Relaxed structures: ZnPbO2

A uniaxial stress strained ZnPbO2 along [100]. Positive strain is tensile. Indices refer to the conventional cell of the ordered crystal (P4mm). The atoms and the rest of the lattice relaxed, so that the only stress is the imposed one.

ZnPbO2 (P4mm), -3% uniaxial strain along [100], relaxed in rev-vdW-DF2 (VASP):
{"group": "Pmm2", "cell": {"a": 3.889, "b": 4.124, "c": 4.076}, "sites": [["O", "1b", 0, 0.5, 0.0791], ["O", "1c", 0.5, 0, 0.0343], ["Pb", "1d", 0.5, 0.5, 0.7452], ["Zn", "1a", 0, 0, 0.1414]]}

ZnPbO2 (P4mm), -3% uniaxial strain along [100], other dimensions held, relaxed in rev-vdW-DF2 (VASP):
{"group": "Pmm2", "cell": {"a": 3.889, "b": 4.009, "c": 4.073}, "sites": [["O", "1b", 0, 0.5, 0.0707], ["O", "1c", 0.5, 0, 0.0415], ["Pb", "1d", 0.5, 0.5, 0.7392], ["Zn", "1a", 0, 0, 0.1486]]}
